Relaxed structures: WMo3S2Te6

Biaxial strain was applied to WMo3S2Te6 in the (010) plane. Positive strain is tensile. Indices refer to the conventional cell of the ordered crystal (Imm2). The atoms and the rest of the lattice relaxed, so that the only stress is the imposed one.

WMo3S2Te6 (Imm2), relaxed in rev-vdW-DF2 (VASP):
{"group": "Imm2", "cell": {"a": 3.436, "b": 27.999, "c": 5.923}, "sites": [["Mo", "2b", 0, 0.5, 0.3317], ["Mo", "4d", 0, 0.2498, 0.6644], ["S", "4d", 0, 0.3013, 0.3328], ["Te", "4d", 0, 0.0671, 0.6711], ["Te", "4d", 0, 0.1822, 0.3296], ["Te", "4d", 0, 0.4341, 0.6668], ["W", "2a", 0, 0, 0.3388]]}

WMo3S2Te6 (Imm2), +0.5% biaxial strain in the (010) plane, relaxed in r2SCAN+rVV10 (VASP):
{"group": "Imm2", "cell": {"a": 3.461, "b": 28.204, "c": 5.97}, "sites": [["Mo", "2b", 0, 0.5, 0.3324], ["Mo", "4d", 0, 0.2499, 0.6643], ["S", "4d", 0, 0.3001, 0.3327], ["Te", "4d", 0, 0.0655, 0.6706], ["Te", "4d", 0, 0.1833, 0.3297], ["Te", "4d", 0, 0.4355, 0.6673], ["W", "2a", 0, 0, 0.3383]]}

WMo3S2Te6 (Imm2), +0.5% biaxial strain in the (010) plane, relaxed in rev-vdW-DF2 (VASP):
{"group": "Imm2", "cell": {"a": 3.453, "b": 27.926, "c": 5.953}, "sites": [["Mo", "2b", 0, 0.5, 0.6686], ["Mo", "4d", 0, 0.2497, 0.3352], ["S", "4d", 0, 0.3012, 0.6667], ["Te", "4d", 0, 0.067, 0.3294], ["Te", "4d", 0, 0.1822, 0.6701], ["Te", "4d", 0, 0.4342, 0.3335], ["W", "2a", 0, 0, 0.6617]]}

WMo3S2Te6 (Imm2), +1% biaxial strain in the (010) plane, relaxed in r2SCAN+rVV10 (VASP):
{"group": "Imm2", "cell": {"a": 3.478, "b": 28.131, "c": 5.999}, "sites": [["Mo", "2b", 0, 0.5, 0.6676], ["Mo", "4d", 0, 0.2499, 0.3356], ["S", "4d", 0, 0.3001, 0.6671], ["Te", "4d", 0, 0.0655, 0.3295], ["Te", "4d", 0, 0.1833, 0.6703], ["Te", "4d", 0, 0.4355, 0.3327], ["W", "2a", 0, 0, 0.6618]]}

WMo3S2Te6 (Imm2), +1% biaxial strain in the (010) plane, relaxed in rev-vdW-DF2 (VASP):
{"group": "Imm2", "cell": {"a": 3.471, "b": 27.853, "c": 5.983}, "sites": [["Mo", "2b", 0, 0.5, 0.3314], ["Mo", "4d", 0, 0.2497, 0.665], ["S", "4d", 0, 0.3011, 0.3335], ["Te", "4d", 0, 0.0669, 0.6705], ["Te", "4d", 0, 0.1823, 0.3299], ["Te", "4d", 0, 0.4342, 0.6664], ["W", "2a", 0, 0, 0.3381]]}

WMo3S2Te6 (Imm2), +1.5% biaxial strain in the (010) plane, relaxed in r2SCAN+rVV10 (VASP):
{"group": "Imm2", "cell": {"a": 3.495, "b": 28.057, "c": 6.029}, "sites": [["Mo", "2b", 0, 0.5, 0.3324], ["Mo", "4d", 0, 0.2499, 0.6645], ["S", "4d", 0, 0.3, 0.333], ["Te", "4d", 0, 0.0654, 0.6704], ["Te", "4d", 0, 0.1834, 0.3296], ["Te", "4d", 0, 0.4356, 0.6673], ["W", "2a", 0, 0, 0.3381]]}

WMo3S2Te6 (Imm2), +1.5% biaxial strain in the (010) plane, relaxed in rev-vdW-DF2 (VASP):
{"group": "Imm2", "cell": {"a": 3.488, "b": 27.781, "c": 6.012}, "sites": [["Mo", "2b", 0, 0.5, 0.6685], ["Mo", "4d", 0, 0.2497, 0.335], ["S", "4d", 0, 0.3011, 0.6663], ["Te", "4d", 0, 0.0668, 0.3296], ["Te", "4d", 0, 0.1823, 0.6702], ["Te", "4d", 0, 0.4343, 0.3336], ["W", "2a", 0, 0, 0.662]]}

WMo3S2Te6 (Imm2), +1.5% biaxial strain in the (010) plane, other dimensions held, relaxed in r2SCAN+rVV10 (VASP):
{"group": "Imm2", "cell": {"a": 3.495, "b": 28.285, "c": 6.029}, "sites": [["Mo", "2b", 0, 0.5, 0.3322], ["Mo", "4d", 0, 0.2499, 0.6649], ["S", "4d", 0, 0.2996, 0.3334], ["Te", "4d", 0, 0.0648, 0.6697], ["Te", "4d", 0, 0.1838, 0.3303], ["Te", "4d", 0, 0.436, 0.6669], ["W", "2a", 0, 0, 0.3373]]}

WMo3S2Te6 (Imm2), +1.5% biaxial strain in the (010) plane, other dimensions held, relaxed in rev-vdW-DF2 (VASP):
{"group": "Imm2", "cell": {"a": 3.488, "b": 27.996, "c": 6.012}, "sites": [["Mo", "2b", 0, 0.5, 0.6684], ["Mo", "4d", 0, 0.2498, 0.3348], ["S", "4d", 0, 0.3006, 0.6663], ["Te", "4d", 0, 0.0663, 0.3299], ["Te", "4d", 0, 0.1827, 0.6698], ["Te", "4d", 0, 0.4347, 0.3337], ["W", "2a", 0, 0, 0.6625]]}
